Relaxed structures: La2Ga2O2Se3S

In La2Ga2O2Se3S, every Ga atom was replaced by Al or In. Each began in the structure of La2Ga2O2Se3S, and the atoms and the lattice relaxed within its symmetry.

La2Ga2O2Se3S (Pmc21), relaxed in HSE06:
{"group": "Pmc2_1", "cell": {"a": 5.625, "b": 5.995, "c": 11.803}, "sites": [["Ga", "2a", 0, 0.4889, 0.8351], ["Ga", "2b", 0.5, 0.4848, 0.6705], ["La", "2a", 0, 0.1637, 0.1075], ["La", "2b", 0.5, 0.1621, 0.3923], ["O", "4c", 0.2491, 0.3754, 0.2506], ["S", "2a", 0, 0.3408, 0.5051], ["Se", "2a", 0, 0.0972, 0.845], ["Se", "2b", 0.5, 0.0962, 0.6539], ["Se", "2b", 0.5, 0.3396, 0.9896]]}

La2Ga2O2Se3S (Pmc21), relaxed in r2SCAN+D3(BJ):
{"group": "Pmc2_1", "cell": {"a": 5.624, "b": 5.969, "c": 11.733}, "sites": [["Ga", "2a", 0, 0.4899, 0.8353], ["Ga", "2b", 0.5, 0.4855, 0.6702], ["La", "2a", 0, 0.1605, 0.1067], ["La", "2b", 0.5, 0.1599, 0.3929], ["O", "4c", 0.2491, 0.3745, 0.2506], ["S", "2a", 0, 0.3401, 0.5064], ["Se", "2a", 0, 0.0982, 0.8437], ["Se", "2b", 0.5, 0.0968, 0.6552], ["Se", "2b", 0.5, 0.3399, 0.9884]]}

La2Ga2O2Se3S (Pmc21), relaxed in HISS:
{"group": "Pmc2_1", "cell": {"a": 5.616, "b": 5.97, "c": 11.791}, "sites": [["Ga", "2a", 0, 0.4903, 0.8343], ["Ga", "2b", 0.5, 0.4861, 0.6712], ["La", "2a", 0, 0.1623, 0.1073], ["La", "2b", 0.5, 0.1609, 0.3924], ["O", "4c", 0.2492, 0.3765, 0.2506], ["S", "2a", 0, 0.3411, 0.5038], ["Se", "2a", 0, 0.0998, 0.8443], ["Se", "2b", 0.5, 0.0988, 0.6545], ["Se", "2b", 0.5, 0.3403, 0.9908]]}

La2Al2O2Se3S (Pmc21), relaxed in PBEsol:
{"group": "Pmc2_1", "cell": {"a": 5.521, "b": 5.896, "c": 11.65}, "sites": [["Al", "2a", 0, 0.4974, 0.8306], ["Al", "2b", 0.5, 0.4915, 0.6754], ["La", "2a", 0, 0.1552, 0.104], ["La", "2b", 0.5, 0.1549, 0.3955], ["O", "4c", 0.249, 0.3874, 0.2506], ["S", "2a", 0, 0.3401, 0.505], ["Se", "2a", 0, 0.0967, 0.8425], ["Se", "2b", 0.5, 0.0948, 0.6564], ["Se", "2b", 0.5, 0.3423, 0.9892]]}

La2Al2O2Se3S (Pmc21), relaxed in r2SCAN:
{"group": "Pmc2_1", "cell": {"a": 5.577, "b": 5.953, "c": 11.836}, "sites": [["Al", "2a", 0, 0.4999, 0.3281], ["Al", "2b", 0.5, 0.4946, 0.6776], ["La", "2a", 0, 0.1543, 0.1034], ["La", "2b", 0.5, 0.1544, 0.3963], ["O", "4c", 0.2493, 0.3898, 0.2507], ["S", "2a", 0, 0.3406, 0.4997], ["Se", "2a", 0, 0.1041, 0.8422], ["Se", "2b", 0.5, 0.1025, 0.6569], ["Se", "2b", 0.5, 0.3425, 0.9944]]}

La2Al2O2Se3S (Pmc21), relaxed in r2SCAN+D3(BJ):
{"group": "Pmc2_1", "cell": {"a": 5.554, "b": 5.922, "c": 11.748}, "sites": [["Al", "2a", 0, 0.4996, 0.8287], ["Al", "2b", 0.5, 0.494, 0.6771], ["La", "2a", 0, 0.1538, 0.1033], ["La", "2b", 0.5, 0.1537, 0.3963], ["O", "4c", 0.2492, 0.3896, 0.2507], ["S", "2a", 0, 0.3409, 0.5014], ["Se", "2a", 0, 0.1026, 0.8417], ["Se", "2b", 0.5, 0.1009, 0.6573], ["Se", "2b", 0.5, 0.3429, 0.9928]]}

La2Al2O2Se3S (Pmc21), relaxed in HISS:
{"group": "Pmc2_1", "cell": {"a": 5.545, "b": 5.927, "c": 11.8}, "sites": [["Al", "2a", 0, 0.4992, 0.828], ["Al", "2b", 0.5, 0.4938, 0.6778], ["La", "2a", 0, 0.1563, 0.1037], ["La", "2b", 0.5, 0.1555, 0.396], ["O", "4c", 0.2493, 0.3905, 0.2507], ["S", "2a", 0, 0.3416, 0.4993], ["Se", "2a", 0, 0.1032, 0.8425], ["Se", "2b", 0.5, 0.1019, 0.6565], ["Se", "2b", 0.5, 0.3429, 0.9948]]}

La2In2O2Se3S (Pmc21), unstable to distortion according to a learned potential, relaxed in PBEsol:
{"group": "Pmc2_1", "cell": {"a": 5.734, "b": 6.243, "c": 11.612}, "sites": [["In", "2a", 0, 0.4725, 0.8516], ["In", "2b", 0.5, 0.4674, 0.654], ["La", "2a", 0, 0.1603, 0.1175], ["La", "2b", 0.5, 0.1582, 0.3812], ["O", "4c", 0.2489, 0.353, 0.2503], ["S", "2a", 0, 0.3488, 0.5392], ["Se", "2a", 0, 0.0656, 0.8539], ["Se", "2b", 0.5, 0.0644, 0.6437], ["Se", "2b", 0.5, 0.3423, 0.9583]]}

La2In2O2Se3S (Pmc21), unstable to distortion according to a learned potential, relaxed in r2SCAN:
{"group": "Pmc2_1", "cell": {"a": 5.833, "b": 6.283, "c": 11.756}, "sites": [["In", "2a", 0, 0.4765, 0.8502], ["In", "2b", 0.5, 0.4718, 0.6554], ["La", "2a", 0, 0.159, 0.1183], ["La", "2b", 0.5, 0.1555, 0.3803], ["O", "4c", 0.2489, 0.3543, 0.2504], ["S", "2a", 0, 0.3525, 0.5369], ["Se", "2a", 0, 0.0715, 0.8533], ["Se", "2b", 0.5, 0.0708, 0.6442], ["Se", "2b", 0.5, 0.3464, 0.9606]]}

La2In2O2Se3S (Pmc21), unstable to distortion according to a learned potential, relaxed in r2SCAN+D3(BJ):
{"group": "Pmc2_1", "cell": {"a": 5.789, "b": 6.26, "c": 11.685}, "sites": [["In", "2a", 0, 0.476, 0.8505], ["In", "2b", 0.5, 0.4709, 0.6551], ["La", "2a", 0, 0.1577, 0.1177], ["La", "2b", 0.5, 0.1551, 0.381], ["O", "4c", 0.2489, 0.3541, 0.2503], ["S", "2a", 0, 0.3511, 0.538], ["Se", "2a", 0, 0.0706, 0.853], ["Se", "2b", 0.5, 0.0696, 0.6446], ["Se", "2b", 0.5, 0.346, 0.9595]]}

La2In2O2Se3S (Pmc21), unstable to distortion according to a learned potential, relaxed in HISS:
{"group": "Pmc2_1", "cell": {"a": 5.814, "b": 6.226, "c": 11.737}, "sites": [["In", "2a", 0, 0.4792, 0.8492], ["In", "2b", 0.5, 0.4744, 0.6566], ["La", "2a", 0, 0.1579, 0.118], ["La", "2b", 0.5, 0.1543, 0.3805], ["O", "4c", 0.249, 0.3556, 0.2504], ["S", "2a", 0, 0.352, 0.5347], ["Se", "2a", 0, 0.0747, 0.8529], ["Se", "2b", 0.5, 0.0738, 0.6445], ["Se", "2b", 0.5, 0.3463, 0.9628]]}

La2Al2O2Se3S (Pmc21), held on the lattice of La2Ga2O2Se3S, relaxed in HSE06:
{"group": "Pmc2_1", "cell": {"a": 5.626, "b": 5.995, "c": 11.802}, "sites": [["Al", "2a", 0, 0.4988, 0.8277], ["Al", "2b", 0.5, 0.4936, 0.6781], ["La", "2a", 0, 0.1586, 0.1032], ["La", "2b", 0.5, 0.1574, 0.3964], ["O", "4c", 0.2493, 0.3913, 0.2507], ["S", "2a", 0, 0.3418, 0.4994], ["Se", "2a", 0, 0.1032, 0.843], ["Se", "2b", 0.5, 0.1021, 0.6562], ["Se", "2b", 0.5, 0.3421, 0.9946]]}

La2Al2O2Se3S (Pmc21), held on the lattice of La2Ga2O2Se3S, relaxed in PBEsol:
{"group": "Pmc2_1", "cell": {"a": 5.586, "b": 5.943, "c": 11.656}, "sites": [["Al", "2a", 0, 0.4982, 0.8298], ["Al", "2b", 0.5, 0.4924, 0.6762], ["La", "2a", 0, 0.1557, 0.1039], ["La", "2b", 0.5, 0.1554, 0.3956], ["O", "4c", 0.2491, 0.3878, 0.2506], ["S", "2a", 0, 0.3402, 0.5041], ["Se", "2a", 0, 0.0986, 0.8427], ["Se", "2b", 0.5, 0.0968, 0.6564], ["Se", "2b", 0.5, 0.342, 0.99]]}

La2Al2O2Se3S (Pmc21), held on the lattice of La2Ga2O2Se3S, relaxed in r2SCAN:
{"group": "Pmc2_1", "cell": {"a": 5.65, "b": 6.0, "c": 11.818}, "sites": [["Al", "2a", 0, 0.4997, 0.3273], ["Al", "2b", 0.5, 0.495, 0.6783], ["La", "2a", 0, 0.1558, 0.103], ["La", "2b", 0.5, 0.1556, 0.3966], ["O", "4c", 0.2494, 0.3909, 0.2507], ["S", "2a", 0, 0.3412, 0.4992], ["Se", "2a", 0, 0.1054, 0.8422], ["Se", "2b", 0.5, 0.104, 0.6571], ["Se", "2b", 0.5, 0.3422, 0.9948]]}

La2Al2O2Se3S (Pmc21), held on the lattice of La2Ga2O2Se3S, relaxed in r2SCAN+D3(BJ):
{"group": "Pmc2_1", "cell": {"a": 5.624, "b": 5.969, "c": 11.735}, "sites": [["Al", "2a", 0, 0.4997, 0.828], ["Al", "2b", 0.5, 0.4943, 0.6777], ["La", "2a", 0, 0.1554, 0.103], ["La", "2b", 0.5, 0.1551, 0.3966], ["O", "4c", 0.2493, 0.3907, 0.2507], ["S", "2a", 0, 0.3416, 0.5009], ["Se", "2a", 0, 0.1038, 0.8417], ["Se", "2b", 0.5, 0.1025, 0.6574], ["Se", "2b", 0.5, 0.3426, 0.9933]]}

La2Al2O2Se3S (Pmc21), held on the lattice of La2Ga2O2Se3S, relaxed in HISS:
{"group": "Pmc2_1", "cell": {"a": 5.615, "b": 5.971, "c": 11.791}, "sites": [["Al", "2a", 0, 0.4992, 0.8273], ["Al", "2b", 0.5, 0.4941, 0.6785], ["La", "2a", 0, 0.158, 0.1033], ["La", "2b", 0.5, 0.1568, 0.3963], ["O", "4c", 0.2493, 0.3916, 0.2507], ["S", "2a", 0, 0.3424, 0.4987], ["Se", "2a", 0, 0.1043, 0.8426], ["Se", "2b", 0.5, 0.1033, 0.6565], ["Se", "2b", 0.5, 0.3427, 0.9953]]}
